Relaxed structures from a DFT study of S on O's site in LiTaO3 (R3c)

They can include metastable forms and reference structures, such as a clean host or a free molecule. Learned potentials proposed many of the starting structures, and made any amorphous part.

A periodic cell (Li38O113STa38), relaxed in r2SCAN:
190
Lattice="7.706 10.3812 4.6005 12.8434 -1.483 -4.6005 -5.1374 11.8642 -4.6005" pbc="T T T"
O 8.455 8.865 -7.623
O 6.179 10.442 -7.648
O 8.658 11.579 -7.571
Li 7.773 13.294 -7.007
Li 5.125 8.882 -6.888
Li 10.354 8.866 -6.884
Ta 7.792 10.16 -6.299
Ta 10.278 5.925 -6.179
Ta 2.555 10.372 -6.203
Ta 10.271 14.831 -6.173
O 6.725 8.947 -5.273
O 9.379 10.151 -5.256
S 6.727 11.934 -5.294
O 12.212 3.018 -5.222
O 9.282 4.604 -5.216
O 6.797 5.718 -5.231
O 11.926 5.726 -5.22
O 4.49 7.442 -5.218
O 9.633 7.462 -5.23
O 1.556 9.059 -5.227
O 11.851 9.052 -5.221
O 4.185 10.102 -5.228
O -0.917 10.182 -5.22
O 1.953 11.913 -5.214
O 12.19 11.91 -5.216
O 9.272 13.548 -5.179
O 4.096 13.559 -5.217
O 11.927 14.619 -5.229
O 9.637 16.381 -5.229
O 11.847 17.963 -5.225
O 6.782 14.762 -5.128
Li 10.281 2.947 -4.551
Li 2.58 7.434 -4.553
Li 12.856 7.412 -4.567
Li 0.011 11.859 -4.569
Li 10.234 11.867 -4.578
Li 12.82 16.305 -4.57
Li 7.723 7.369 -4.545
Li 4.69 11.783 -4.475
Li 7.731 16.39 -4.541
Ta 10.309 -0.026 -3.879
Ta 7.719 4.44 -3.867
Ta 12.847 4.455 -3.876
Ta 0.012 8.914 -3.868
Ta 5.154 8.882 -3.886
Ta 10.284 8.89 -3.873
Ta -2.546 13.331 -3.894
Ta 12.846 13.342 -3.878
Ta 2.529 13.388 -3.886
Ta 15.399 17.709 -3.947
Ta 10.279 17.799 -3.878
Ta 7.739 13.464 -3.775
O 10.914 1.561 -2.968
O 8.662 -0.215 -2.909
O 5.797 1.535 -2.921
O 3.573 3.123 -2.925
O 8.715 3.143 -2.907
O 13.852 3.124 -2.925
O 6.056 4.247 -2.924
O 11.204 4.251 -2.917
O 3.229 5.98 -2.909
O 8.356 5.991 -2.929
O 13.495 5.988 -2.925
O 1.013 7.583 -2.918
O 6.148 7.567 -2.918
O 11.281 7.57 -2.923
O -1.636 8.685 -2.918
O 3.506 8.679 -2.926
O 8.628 8.702 -2.933
O 13.765 8.698 -2.931
O 0.666 10.446 -2.922
O 5.741 10.424 -2.905
O 10.908 10.437 -2.929
O 16.059 10.435 -2.924
O -1.54 12.011 -2.933
O 13.852 12.025 -2.923
O 3.575 12.068 -2.923
O 8.722 12.078 -2.895
O 0.906 13.168 -2.915
O 11.208 13.153 -2.91
O 16.338 13.152 -2.907
O -1.939 14.87 -2.912
O 3.231 14.893 -2.926
O 13.495 14.878 -2.931
O 8.442 14.995 -2.884
O 16.419 16.443 -2.942
O 1.006 16.466 -2.933
O 6.156 16.503 -2.899
O 11.29 16.482 -2.926
O 3.49 17.59 -2.929
O 8.633 17.636 -2.914
O 13.779 17.583 -2.938
O 10.926 19.338 -2.939
O 6.122 13.247 -2.773
Li 7.739 1.491 -2.261
Li 0.01 5.939 -2.259
Li 5.147 5.934 -2.26
Li 10.275 5.929 -2.261
Li 15.419 5.933 -2.268
Li 2.589 10.393 -2.273
Li 7.703 10.411 -2.311
Li 12.846 10.385 -2.272
Li -0.021 14.844 -2.256
Li 7.699 19.296 -2.265
Li 15.41 14.82 -2.249
Li 5.142 14.872 -2.231
Li 10.321 14.856 -2.234
Ta 0.017 2.974 -1.584
Ta 5.126 2.975 -1.593
Ta 10.319 2.968 -1.552
Ta 2.578 7.42 -1.574
Ta 7.712 7.421 -1.577
Ta 12.859 7.426 -1.579
Ta 17.986 7.417 -1.586
Ta 0.002 11.868 -1.57
Ta 5.153 11.891 -1.57
Ta 10.285 11.876 -1.571
Ta 15.425 11.862 -1.571
Ta 2.577 16.285 -1.601
Ta 12.862 16.311 -1.576
Ta 5.145 20.746 -1.587
Ta 7.717 16.36 -1.545
O 1.938 0.044 -0.651
O 1.896 17.825 -0.652
O 4.14 19.397 -0.668
O 1.663 20.531 -0.651
O 4.15 1.634 -0.635
O 1.659 2.759 -0.621
O 6.773 2.78 -0.611
O 4.489 4.501 -0.627
O 9.631 4.519 -0.635
O 1.573 6.099 -0.619
O 6.708 6.097 -0.624
O 11.845 6.111 -0.622
O 4.225 7.213 -0.619
O 9.359 7.221 -0.624
O 14.501 7.218 -0.628
O 1.934 8.955 -0.625
O 7.068 8.953 -0.626
O 12.207 8.962 -0.636
O 17.338 8.954 -0.646
O 14.417 10.539 -0.62
O 4.137 10.564 -0.616
O 9.285 10.55 -0.622
O 19.559 10.551 -0.636
O 17.067 11.639 -0.627
O 1.653 11.67 -0.623
O 6.792 11.659 -0.615
O 11.939 11.671 -0.622
O 4.482 13.404 -0.593
O 9.637 13.41 -0.616
O 14.778 13.394 -0.614
O 1.57 14.983 -0.629
O 6.717 15.026 -0.6
O 11.844 14.989 -0.628
O 4.216 16.11 -0.623
O 9.365 16.144 -0.586
O 7.056 17.883 -0.61
Li 2.569 4.451 0.043
Li 7.716 4.47 0.015
Li 5.143 8.908 0.026
Li 10.287 8.902 0.03
Li 15.427 8.901 0.022
Li 7.711 13.358 0.039
Li 12.857 13.358 0.03
Li 5.152 17.792 0.038
Li 2.569 13.35 0.053
Ta 5.137 5.932 0.721
Ta 10.277 5.931 0.715
Ta 2.578 10.387 0.717
Ta 7.715 10.383 0.717
Ta 12.847 10.394 0.715
Ta 5.138 14.832 0.731
Ta 10.281 14.846 0.725
O 3.495 5.726 1.68
O 5.785 7.464 1.667
O 10.932 7.473 1.659
O 3.577 9.058 1.671
O 8.718 9.06 1.669
O 13.849 9.059 1.672
O 6.068 10.178 1.674
O 11.205 10.172 1.668
O 8.36 11.919 1.672
O 6.15 13.512 1.677
O 8.634 14.634 1.678
O 5.792 16.365 1.685
Li 7.709 7.418 2.297
Li 5.143 11.866 2.334
Li 10.278 11.853 2.328
Li 7.714 10.369 4.562

A periodic cell (Li38O113STa38, charge +2), relaxed in r2SCAN:
190
Lattice="7.706 10.3812 4.6005 12.8434 -1.483 -4.6005 -5.1374 11.8642 -4.6005" pbc="T T T"
O 6.183 10.329 -7.715
O 8.485 8.824 -7.618
O 8.647 11.566 -7.566
O 6.08 12.972 -7
Li 8.024 13.333 -7.043
Li 5.105 8.836 -6.868
Li 10.404 8.845 -6.922
Ta 7.827 10.107 -6.389
Ta 10.269 5.934 -6.184
Ta 2.533 10.362 -6.199
Ta 10.29 14.843 -6.168
S 6.474 12.06 -5.636
O 6.719 9.052 -5.252
O 9.197 13.526 -5.263
O 12.185 2.994 -5.222
O 9.264 4.608 -5.224
O 6.796 5.688 -5.2
O 11.898 5.713 -5.2
O 4.52 7.441 -5.219
O 9.61 7.466 -5.241
O 1.539 9.041 -5.231
O 11.817 9.05 -5.231
O 4.151 10.081 -5.218
O -0.929 10.176 -5.204
O 9.315 10.192 -5.225
O 1.936 11.904 -5.211
O 12.186 11.899 -5.198
O 4.078 13.554 -5.197
O 11.918 14.6 -5.211
O 9.624 16.357 -5.214
O 11.838 17.933 -5.228
O 6.743 14.78 -5.094
Li 10.264 3.028 -4.68
Li 2.582 7.415 -4.566
Li 12.839 7.409 -4.568
Li 0 11.844 -4.558
Li 10.209 11.885 -4.598
Li 7.711 16.418 -4.559
Li 7.702 7.379 -4.528
Li 12.803 16.273 -4.548
Li 4.658 11.731 -4.393
Ta 10.245 -0.23 -3.99
Ta 15.385 17.66 -3.97
Ta 7.733 4.42 -3.864
Ta 12.852 4.437 -3.898
Ta 0.016 8.907 -3.862
Ta 5.139 8.88 -3.882
Ta 10.265 8.888 -3.876
Ta -2.529 13.32 -3.899
Ta 12.849 13.315 -3.855
Ta 2.504 13.371 -3.876
Ta 10.27 17.781 -3.868
Ta 7.713 13.5 -3.817
O 13.896 3.136 -2.961
O 5.754 10.471 -2.98
O 8.666 12.048 -2.991
O 16.415 16.421 -2.952
O 8.683 -0.224 -2.887
O 5.786 1.524 -2.927
O 3.569 3.113 -2.931
O 8.786 3.073 -2.938
O 11.203 4.098 -2.93
O 6.077 4.221 -2.912
O 8.366 5.949 -2.902
O 3.216 5.968 -2.918
O 13.45 5.961 -2.917
O 1.01 7.573 -2.918
O 6.157 7.567 -2.934
O 11.264 7.571 -2.93
O -1.641 8.669 -2.916
O 3.504 8.678 -2.908
O 8.614 8.677 -2.927
O 13.762 8.675 -2.92
O 0.656 10.434 -2.907
O 10.893 10.425 -2.931
O 16.074 10.406 -2.891
O -1.548 11.997 -2.928
O 13.863 12.018 -2.888
O 3.534 12.055 -2.899
O 11.185 13.143 -2.92
O 16.354 13.116 -2.885
O 0.881 13.16 -2.904
O -1.947 14.848 -2.903
O 3.22 14.881 -2.918
O 8.422 14.943 -2.881
O 13.494 14.859 -2.915
O 1 16.447 -2.935
O 6.143 16.499 -2.897
O 11.292 16.475 -2.914
O 3.489 17.583 -2.909
O 8.623 17.603 -2.911
O 13.79 17.567 -2.921
O 10.909 19.331 -2.946
O 6.094 13.195 -2.847
Li 7.743 1.465 -2.267
Li 0.002 5.932 -2.275
Li 5.145 5.927 -2.287
Li 10.29 5.925 -2.273
Li 15.383 5.924 -2.267
Li 7.687 10.39 -2.302
Li 12.836 10.375 -2.27
Li 7.707 19.287 -2.257
Li 2.589 10.385 -2.249
Li -0.03 14.829 -2.237
Li 10.313 14.843 -2.231
Li 15.417 14.79 -2.243
Li 5.143 14.853 -2.241
Ta 18.006 7.3 -1.654
Ta 5.127 2.949 -1.61
Ta 0.014 2.968 -1.591
Ta 2.569 7.409 -1.577
Ta 7.708 7.409 -1.57
Ta 12.831 7.416 -1.579
Ta -0.001 11.862 -1.554
Ta 5.139 11.885 -1.568
Ta 10.252 11.87 -1.602
Ta 2.577 16.252 -1.596
Ta 12.865 16.285 -1.57
Ta 5.139 20.747 -1.574
Ta 10.246 3.037 -1.491
Ta 15.448 11.835 -1.545
Ta 7.699 16.355 -1.538
O 4.132 19.387 -0.67
O 1.656 20.507 -0.663
O 1.923 0.035 -0.644
O 4.135 1.615 -0.636
O 1.639 2.744 -0.609
O 6.757 2.77 -0.606
O 4.47 4.478 -0.629
O 9.579 4.525 -0.605
O 1.548 6.08 -0.633
O 6.692 6.078 -0.632
O 11.802 6.091 -0.637
O 4.212 7.189 -0.617
O 9.342 7.219 -0.596
O 14.473 7.179 -0.629
O 1.926 8.937 -0.612
O 7.045 8.935 -0.623
O 17.291 8.889 -0.645
O 12.192 8.95 -0.631
O 4.125 10.548 -0.627
O 9.245 10.548 -0.645
O 14.414 10.525 -0.612
O 19.527 10.562 -0.597
O 6.773 11.646 -0.616
O 11.896 11.649 -0.633
O 1.641 11.656 -0.594
O 4.484 13.397 -0.605
O 9.615 13.398 -0.634
O 14.794 13.365 -0.596
O 1.561 14.968 -0.614
O 6.706 15.006 -0.611
O 11.836 14.976 -0.622
O 4.205 16.097 -0.61
O 9.352 16.126 -0.593
O 1.875 17.803 -0.646
O 7.047 17.867 -0.602
O 17.095 11.642 -0.534
Li 2.533 4.438 0.042
Li 7.677 4.466 0.049
Li 15.335 8.842 0.014
Li 5.124 8.89 -0.007
Li 10.268 8.915 0.024
Li 7.699 13.342 0.029
Li 12.848 13.335 0.015
Li 5.151 17.782 0.04
Li 2.574 13.337 0.07
Ta 5.122 5.872 0.684
Ta 2.572 10.37 0.728
Ta 7.703 10.364 0.714
Ta 12.822 10.385 0.709
Ta 5.143 14.826 0.735
Ta 10.272 14.83 0.718
Ta 10.279 5.965 0.757
O 3.497 5.718 1.693
O 5.795 7.43 1.656
O 10.95 7.478 1.676
O 3.576 9.028 1.664
O 8.718 9.051 1.664
O 13.843 9.057 1.665
O 6.059 10.157 1.689
O 11.193 10.165 1.675
O 8.337 11.894 1.689
O 6.149 13.494 1.673
O 8.626 14.613 1.687
O 5.787 16.35 1.692
Li 7.729 7.402 2.284
Li 10.266 11.844 2.314
Li 5.164 11.852 2.273
Li 7.704 10.362 4.479

A periodic cell (Li38O113STa38, charge +4), relaxed in r2SCAN:
190
Lattice="7.706 10.3812 4.6005 12.8434 -1.483 -4.6005 -5.1374 11.8642 -4.6005" pbc="T T T"
O 8.475 8.852 -7.568
O 8.62 11.607 -7.542
O 5.998 10.589 -7.362
Li 7.951 13.38 -7.021
Li 10.467 8.82 -6.903
Li 5.059 8.809 -6.804
Ta 8.007 10.157 -6.336
Ta 10.269 5.963 -6.189
Ta 2.541 10.392 -6.207
S 6.035 11.768 -6.245
Ta 10.252 14.847 -6.195
O 9.165 13.463 -5.283
O 12.172 2.986 -5.201
O 9.253 4.64 -5.232
O 6.802 5.713 -5.193
O 11.899 5.722 -5.194
O 4.554 7.484 -5.237
O 9.625 7.503 -5.243
O 11.855 9.044 -5.211
O 1.536 9.064 -5.247
O 6.759 9.221 -5.217
O 4.141 10.118 -5.192
O -0.923 10.191 -5.199
O 9.448 10.232 -5.193
O 1.926 11.926 -5.226
O 12.184 11.917 -5.21
O 4.091 13.539 -5.206
O 6.754 14.523 -5.192
O 11.901 14.614 -5.221
O 9.605 16.325 -5.188
O 11.824 17.937 -5.235
Li 10.265 3.121 -4.682
Li 2.599 7.431 -4.571
Li 12.859 7.403 -4.584
Li 12.783 16.297 -4.562
Li 7.683 16.389 -4.57
Li 7.723 7.411 -4.515
Li 0.001 11.854 -4.547
Li 10.274 11.904 -4.54
Li 4.764 11.811 -4.316
Ta 15.369 17.677 -3.976
Ta 7.727 4.436 -3.876
Ta 12.847 4.46 -3.902
Ta 0.038 8.927 -3.863
Ta 5.149 8.896 -3.871
Ta -2.514 13.331 -3.908
Ta 2.505 13.364 -3.875
Ta 12.805 13.385 -3.906
Ta 10.274 17.783 -3.857
Ta 10.315 8.871 -3.839
Ta 7.792 13.508 -3.781
O 8.784 3.069 -2.953
O 13.887 3.138 -2.955
O 6.184 7.58 -2.951
O 5.76 10.469 -2.951
O 8.692 12.017 -2.984
O 6.093 13.102 -2.988
O 8.656 -0.191 -2.943
O 5.781 1.531 -2.918
O 3.57 3.129 -2.922
O 11.215 4.113 -2.91
O 6.079 4.229 -2.913
O 8.375 5.945 -2.895
O 3.219 5.98 -2.907
O 13.474 5.958 -2.908
O 11.279 7.535 -2.913
O 1.021 7.589 -2.92
O -1.624 8.674 -2.918
O 3.523 8.682 -2.901
O 8.648 8.674 -2.922
O 13.76 8.667 -2.915
O 10.922 10.418 -2.899
O 16.046 10.434 -2.918
O 0.661 10.45 -2.91
O -1.562 12 -2.92
O 13.791 12.014 -2.918
O 3.533 12.061 -2.894
O 16.318 13.136 -2.946
O 0.882 13.164 -2.91
O 11.172 13.153 -2.933
O -1.953 14.851 -2.902
O 3.217 14.883 -2.91
O 8.45 14.923 -2.852
O 13.494 14.879 -2.92
O 1.007 16.462 -2.934
O 6.178 16.465 -2.937
O 11.304 16.48 -2.914
O 16.424 16.463 -2.948
O 3.505 17.584 -2.907
O 8.63 17.599 -2.893
O 13.791 17.603 -2.903
O 10.911 19.332 -2.932
O 11.121 1.156 -2.657
Li 7.715 1.478 -2.27
Li 0.005 5.95 -2.287
Li 5.157 5.944 -2.302
Li 10.295 5.933 -2.255
Li 15.392 5.942 -2.263
Li 12.803 10.339 -2.265
Li 7.707 10.375 -2.311
Li -0.022 14.837 -2.265
Li 5.161 14.818 -2.279
Li 15.438 14.833 -2.257
Li 7.732 19.304 -2.259
Li 2.582 10.388 -2.246
Li 10.348 14.863 -2.182
Ta 15.284 11.891 -1.675
Ta -0.007 2.975 -1.588
Ta 5.143 2.958 -1.61
Ta 2.577 7.414 -1.575
Ta 7.72 7.409 -1.568
Ta 12.843 7.404 -1.568
Ta 5.153 11.879 -1.566
Ta 10.266 11.875 -1.585
Ta 2.587 16.262 -1.602
Ta 12.876 16.302 -1.568
Ta 5.156 20.762 -1.571
Ta 10.218 3.034 -1.514
Ta 0 11.873 -1.548
Ta 7.69 16.386 -1.516
O 17.225 8.895 -0.67
O 4.108 19.431 -0.663
O 1.931 0.045 -0.636
O 4.13 1.638 -0.623
O 1.609 2.737 -0.597
O 6.767 2.781 -0.61
O 4.468 4.485 -0.618
O 9.605 4.502 -0.585
O 1.543 6.088 -0.634
O 6.688 6.092 -0.626
O 11.813 6.075 -0.634
O 4.212 7.206 -0.597
O 9.355 7.202 -0.593
O 14.479 7.165 -0.619
O 7.058 8.941 -0.631
O 12.204 8.945 -0.629
O 1.933 8.953 -0.621
O 14.415 10.55 -0.627
O 19.501 10.519 -0.594
O 4.14 10.569 -0.611
O 9.256 10.555 -0.635
O 1.647 11.669 -0.603
O 6.776 11.667 -0.599
O 11.907 11.666 -0.624
O 17.049 11.775 -0.639
O 4.518 13.422 -0.644
O 9.628 13.408 -0.622
O 14.768 13.398 -0.627
O 1.557 14.987 -0.616
O 6.703 15.011 -0.623
O 11.832 15.01 -0.616
O 4.21 16.13 -0.61
O 9.341 16.137 -0.578
O 1.876 17.83 -0.642
O 7.025 17.876 -0.593
O 1.613 20.595 -0.573
Li 2.596 13.354 -0.052
Li 2.528 4.437 0.013
Li 15.276 8.823 0.029
Li 5.131 8.907 -0.032
Li 10.279 8.917 0.017
Li 7.691 13.36 0.049
Li 12.834 13.362 0.028
Li 7.677 4.479 0.053
Li 5.136 17.83 0.051
Ta 17.751 10.356 0.33
Ta 5.113 5.868 0.68
Ta 2.554 10.372 0.723
Ta 7.723 10.36 0.711
Ta 12.826 10.393 0.709
Ta 10.269 14.84 0.73
Ta 5.137 14.86 0.722
Ta 10.299 5.967 0.764
O 13.852 9.065 1.649
O 3.491 5.711 1.71
O 5.809 7.421 1.688
O 10.966 7.465 1.699
O 3.583 9.05 1.666
O 8.728 9.049 1.664
O 6.066 10.14 1.68
O 11.194 10.17 1.672
O 8.322 11.886 1.711
O 6.136 13.513 1.667
O 8.622 14.604 1.703
O 5.787 16.361 1.704
Li 5.15 11.846 1.886
Li 7.776 7.391 2.241
Li 10.258 11.853 2.299
Ta 5.167 8.767 2.93
Li 7.743 10.398 4.292

A periodic cell (Li38O113STa38, charge +1, atomic moments summing to 0.7 μB), relaxed in r2SCAN:
190
Lattice="7.706 10.3812 4.6005 12.8434 -1.483 -4.6005 -5.1374 11.8642 -4.6005" pbc="T T T"
O 8.506 8.83 -7.633
O 6.205 10.431 -7.648
O 8.637 11.612 -7.521
Li 7.81 13.358 -7.039
Li 10.406 8.838 -6.884
Li 5.118 8.884 -6.884
Ta 7.849 10.099 -6.377
Ta 10.278 5.922 -6.175
Ta 2.535 10.362 -6.21
Ta 10.274 14.835 -6.171
O 6.742 9.001 -5.27
O 12.208 3.016 -5.213
O 9.285 4.606 -5.208
O 6.805 5.713 -5.218
O 11.924 5.729 -5.214
O 4.516 7.447 -5.212
O 9.632 7.467 -5.234
O 1.551 9.051 -5.225
O 11.845 9.054 -5.221
O 4.168 10.08 -5.238
O -0.923 10.186 -5.209
O 9.362 10.168 -5.243
O 1.957 11.907 -5.203
S 6.638 11.87 -5.239
O 12.188 11.91 -5.205
O 9.233 13.53 -5.209
O 4.082 13.552 -5.214
O 11.917 14.611 -5.217
O 9.63 16.37 -5.218
O 11.844 17.954 -5.222
O 6.783 14.689 -5.138
Li 10.287 2.959 -4.553
Li 2.588 7.433 -4.551
Li 12.858 7.416 -4.563
Li 0.006 11.861 -4.563
Li 10.229 11.869 -4.576
Li 12.81 16.296 -4.566
Li 7.726 7.381 -4.531
Li 4.566 11.765 -4.499
Li 7.72 16.384 -4.548
Ta 15.394 17.671 -3.969
Ta 10.307 -0.044 -3.876
Ta 7.724 4.438 -3.865
Ta 12.845 4.463 -3.879
Ta 0.017 8.917 -3.864
Ta 5.146 8.882 -3.886
Ta 10.284 8.89 -3.865
Ta -2.55 13.332 -3.888
Ta 12.849 13.335 -3.866
Ta 2.507 13.397 -3.878
Ta 10.275 17.794 -3.877
Ta 7.761 13.505 -3.755
O 5.774 10.467 -2.965
O 8.667 -0.224 -2.899
O 5.79 1.531 -2.913
O 10.977 1.476 -2.861
O 3.572 3.126 -2.92
O 8.742 3.119 -2.916
O 13.867 3.14 -2.932
O 6.067 4.241 -2.916
O 11.209 4.222 -2.909
O 3.23 5.986 -2.911
O 8.361 5.977 -2.914
O 13.491 5.988 -2.921
O 1.02 7.591 -2.913
O 6.155 7.577 -2.923
O 11.279 7.573 -2.921
O -1.63 8.673 -2.917
O 3.519 8.698 -2.909
O 8.628 8.696 -2.928
O 13.771 8.698 -2.925
O 10.91 10.436 -2.925
O 16.068 10.431 -2.91
O 0.661 10.451 -2.917
O -1.553 12.013 -2.921
O 13.857 12.028 -2.906
O 3.563 12.075 -2.917
O 8.707 12.061 -2.925
O 16.346 13.141 -2.9
O 0.889 13.171 -2.908
O 11.202 13.152 -2.912
O -1.945 14.865 -2.906
O 3.233 14.893 -2.921
O 13.5 14.879 -2.925
O 8.47 14.998 -2.873
O 16.421 16.432 -2.941
O 1.008 16.461 -2.931
O 6.168 16.496 -2.904
O 11.298 16.488 -2.917
O 3.497 17.586 -2.923
O 8.635 17.635 -2.904
O 13.794 17.587 -2.926
O 10.922 19.336 -2.941
O 6.141 13.255 -2.771
Li 7.735 1.481 -2.257
Li 0.012 5.943 -2.261
Li 5.151 5.935 -2.261
Li 10.285 5.925 -2.257
Li 15.416 5.933 -2.267
Li 2.586 10.405 -2.269
Li 7.712 10.398 -2.287
Li 12.848 10.385 -2.266
Li 7.695 19.297 -2.261
Li -0.027 14.846 -2.246
Li 15.417 14.808 -2.245
Li 5.148 14.876 -2.234
Li 10.34 14.859 -2.219
Ta 0.011 2.976 -1.584
Ta 5.12 2.976 -1.593
Ta 2.578 7.418 -1.567
Ta 7.715 7.418 -1.57
Ta 12.858 7.426 -1.576
Ta 17.985 7.403 -1.587
Ta 0.002 11.87 -1.558
Ta 5.151 11.899 -1.573
Ta 10.281 11.876 -1.574
Ta 15.437 11.855 -1.559
Ta 2.583 16.272 -1.602
Ta 12.869 16.305 -1.575
Ta 5.141 20.75 -1.581
Ta 10.29 2.969 -1.55
Ta 7.717 16.371 -1.533
O 1.886 17.815 -0.651
O 4.138 19.389 -0.674
O 1.924 0.039 -0.627
O 4.136 1.639 -0.62
O 1.649 2.754 -0.608
O 6.767 2.781 -0.609
O 4.485 4.499 -0.622
O 9.641 4.506 -0.619
O 1.571 6.099 -0.618
O 6.705 6.095 -0.622
O 11.844 6.108 -0.622
O 4.226 7.211 -0.614
O 9.358 7.215 -0.614
O 14.499 7.213 -0.625
O 17.347 8.942 -0.63
O 1.939 8.956 -0.621
O 7.067 8.952 -0.626
O 12.203 8.961 -0.631
O 14.419 10.54 -0.61
O 4.145 10.565 -0.623
O 9.277 10.553 -0.627
O 19.551 10.552 -0.634
O 17.077 11.643 -0.59
O 1.652 11.672 -0.613
O 6.787 11.657 -0.617
O 11.927 11.67 -0.619
O 4.491 13.408 -0.601
O 9.636 13.412 -0.62
O 14.786 13.39 -0.607
O 1.569 14.981 -0.622
O 6.723 15.031 -0.598
O 11.85 14.994 -0.62
O 4.215 16.11 -0.616
O 9.367 16.148 -0.581
O 7.051 17.885 -0.608
O 1.663 20.523 -0.644
Li 2.565 4.45 0.044
Li 7.715 4.472 0.022
Li 5.144 8.906 0.03
Li 10.281 8.905 0.032
Li 15.424 8.896 0.022
Li 7.71 13.357 0.039
Li 12.858 13.354 0.034
Li 5.154 17.791 0.043
Li 2.576 13.349 0.062
Ta 5.138 5.928 0.722
Ta 10.285 5.939 0.727
Ta 2.581 10.387 0.722
Ta 7.71 10.386 0.72
Ta 12.837 10.394 0.716
Ta 5.144 14.834 0.736
Ta 10.279 14.848 0.726
O 3.498 5.721 1.691
O 5.787 7.459 1.672
O 10.934 7.475 1.668
O 3.58 9.059 1.674
O 8.719 9.066 1.672
O 13.841 9.058 1.672
O 6.07 10.173 1.683
O 11.202 10.174 1.681
O 8.357 11.918 1.678
O 6.15 13.51 1.678
O 8.639 14.634 1.687
O 5.795 16.362 1.69
Li 7.714 7.417 2.288
Li 5.151 11.862 2.338
Li 10.273 11.858 2.331
Li 7.685 10.372 4.487
